Relaxed structures: ScHf2ZrN4

One point defect at a time was put into ScHf2ZrN4: N vacancy (next to 3 Hf, 1 Sc and 2 Zr); Sc vacancy; Hf vacancy (site 1 of 2). The perfect cell has 32 atoms. Its lattice was held, and the atoms relaxed.

ScHf2ZrN4 (P2/m), relaxed in r2SCAN:
{"group": "P2/m", "cell": {"a": 5.551, "b": 3.201, "c": 5.557, "beta": 109.35}, "sites": [["Hf", "1e", 0.5, 0.5, 0], ["Hf", "1g", 0.5, 0, 0.5], ["N", "2m", 0.257, 0, 0.7558], ["N", "2n", 0.2556, 0.5, 0.2496], ["Sc", "1a", 0, 0, 0], ["Zr", "1f", 0, 0.5, 0.5]]}

ScHf2ZrN4 (P2/m), relaxed in PBEsol:
{"group": "P2/m", "cell": {"a": 5.515, "b": 3.182, "c": 5.521, "beta": 109.35}, "sites": [["Hf", "1e", 0.5, 0.5, 0], ["Hf", "1g", 0.5, 0, 0.5], ["N", "2m", 0.2554, 0, 0.7548], ["N", "2n", 0.2542, 0.5, 0.2494], ["Sc", "1a", 0, 0, 0], ["Zr", "1f", 0, 0.5, 0.5]]}

A neutral N vacancy (next to 3 Hf, 1 Sc and 2 Zr) in ScHf2ZrN4 (P2/m), 32-atom cell, relaxed in r2SCAN:
31
Lattice="3.7122 0 5.2409 -5.5505 6.4024 0.0034 -5.5505 -6.4024 0.0034" pbc="T T T"
Hf -2.748 -1.633 0.033
Sc -5.615 0 0.049
Sc -0.028 0 0.024
Hf -2.748 1.633 0.033
N -4.582 -4.792 1.303
N -7.421 -3.193 1.283
N -4.596 -1.598 1.318
N -7.428 0 1.292
N -1.876 0 1.275
N -4.596 1.598 1.318
N -7.421 3.193 1.283
N -4.582 4.792 1.303
Hf -3.704 -3.192 2.63
Zr -6.466 -1.619 2.634
Zr -0.936 -1.618 2.598
Hf -9.211 0 2.602
Hf -3.659 0 2.605
Zr -6.466 1.619 2.634
Zr -0.936 1.618 2.598
Hf -3.704 3.192 2.63
N -2.786 -4.798 3.931
N -2.808 -1.603 3.94
N -2.808 1.603 3.94
N -2.786 4.798 3.931
N -5.512 -3.208 3.966
N -5.517 0 3.958
N -5.512 3.208 3.966
Sc -1.826 -3.203 5.235
Hf -4.624 -1.609 5.234
Hf -4.624 1.609 5.234
Sc -1.826 3.203 5.235

A neutral N vacancy (next to 3 Hf, 1 Sc and 2 Zr) in ScHf2ZrN4 (P2/m), 32-atom cell, relaxed in PBEsol:
31
Lattice="3.6882 0 5.2066 -5.5147 6.3637 0.0034 -5.5147 -6.3637 0.0034" pbc="T T T"
Hf -2.73 -1.626 0.037
Sc -0.024 0 0.019
Hf -2.73 1.626 0.037
Sc -5.586 0 0.055
N -4.564 -4.77 1.3
N -7.366 -3.178 1.278
N -4.57 -1.587 1.302
N -7.373 0 1.286
N -1.854 0 1.277
N -4.57 1.587 1.302
N -7.366 3.178 1.278
N -4.564 4.77 1.3
Hf -3.681 -3.175 2.614
Zr -6.423 -1.608 2.616
Zr -0.935 -1.622 2.574
Hf -9.138 0 2.578
Hf -3.642 0 2.59
Zr -6.423 1.608 2.616
Zr -0.935 1.622 2.574
Hf -3.681 3.175 2.614
N -2.768 -4.773 3.908
N 0.03 -3.168 3.932
N -2.776 -1.589 3.913
N -5.487 0 3.93
N -2.776 1.589 3.913
N 0.03 3.168 3.932
N -2.768 4.773 3.908
Sc -1.813 -3.183 5.2
Hf -4.593 -1.602 5.2
Hf -4.593 1.602 5.2
Sc -1.813 3.183 5.2

A neutral Sc vacancy in ScHf2ZrN4 (P2/m), 32-atom cell, relaxed in r2SCAN:
{"group": "C2/m", "cell": {"a": 11.101, "b": 12.805, "c": 6.422, "beta": 125.28}, "sites": [["Hf", "2c", 0, 0, 0.5], ["Hf", "2d", 0, 0.5, 0.5], ["Hf", "4h", 0, 0.2547, 0.5], ["Hf", "8j", 0.2428, 0.1231, 0.9957], ["N", "4i", 0.2421, 0.5, 0.7479], ["N", "4i", 0.2483, 0, 0.7545], ["N", "8j", 0.002, 0.3766, 0.7495], ["N", "8j", 0.0024, 0.1311, 0.7387], ["N", "8j", 0.2489, 0.2499, 0.7545], ["Sc", "2b", 0, 0.5, 0], ["Sc", "4g", 0, 0.247, 0], ["Zr", "8j", 0.243, 0.1231, 0.4907]]}

A neutral Sc vacancy in ScHf2ZrN4 (P2/m), 32-atom cell, relaxed in PBEsol:
{"group": "C2/m", "cell": {"a": 11.029, "b": 12.727, "c": 6.381, "beta": 125.28}, "sites": [["Hf", "2c", 0, 0, 0.5], ["Hf", "2d", 0, 0.5, 0.5], ["Hf", "4h", 0, 0.2545, 0.5], ["Hf", "8j", 0.2434, 0.1233, 0.9961], ["N", "4i", 0.2434, 0.5, 0.7479], ["N", "4i", 0.2487, 0, 0.7535], ["N", "8j", 0.0018, 0.3766, 0.7502], ["N", "8j", 0.002, 0.1304, 0.7397], ["N", "8j", 0.2493, 0.2499, 0.7539], ["Sc", "2b", 0, 0.5, 0], ["Sc", "4g", 0, 0.2472, 0], ["Zr", "8j", 0.2436, 0.1234, 0.4914]]}

A neutral Hf vacancy (site 1 of 2) in ScHf2ZrN4 (P2/m), 32-atom cell, relaxed in r2SCAN:
{"group": "C2/m", "cell": {"a": 11.101, "b": 12.805, "c": 6.422, "beta": 125.28}, "sites": [["Hf", "2b", 0, 0.5, 0], ["Hf", "4g", 0, 0.2459, 0], ["Hf", "8j", 0.2418, 0.1223, 0.4877], ["N", "4i", 0.2416, 0.5, 0.7339], ["N", "4i", 0.2482, 0.5, 0.2508], ["N", "8j", 0.0014, 0.3757, 0.2437], ["N", "8j", 0.0024, 0.1323, 0.26], ["N", "8j", 0.2475, 0.2497, 0.2507], ["Sc", "8j", 0.2421, 0.1225, 0.9951], ["Zr", "2c", 0, 0, 0.5], ["Zr", "2d", 0, 0.5, 0.5], ["Zr", "4h", 0, 0.2566, 0.5]]}

A neutral Hf vacancy (site 1 of 2) in ScHf2ZrN4 (P2/m), 32-atom cell, relaxed in PBEsol:
{"group": "C2/m", "cell": {"a": 11.029, "b": 12.727, "c": 6.381, "beta": 125.28}, "sites": [["Hf", "2b", 0, 0.5, 0], ["Hf", "4g", 0, 0.246, 0], ["Hf", "8j", 0.2426, 0.1225, 0.4887], ["N", "4i", 0.2425, 0.5, 0.7359], ["N", "4i", 0.2487, 0.5, 0.2506], ["N", "8j", 0.001, 0.3756, 0.2445], ["N", "8j", 0.002, 0.1313, 0.2591], ["N", "8j", 0.2478, 0.2499, 0.2502], ["Sc", "8j", 0.2428, 0.1227, 0.9958], ["Zr", "2c", 0, 0, 0.5], ["Zr", "2d", 0, 0.5, 0.5], ["Zr", "4h", 0, 0.2559, 0.5]]}
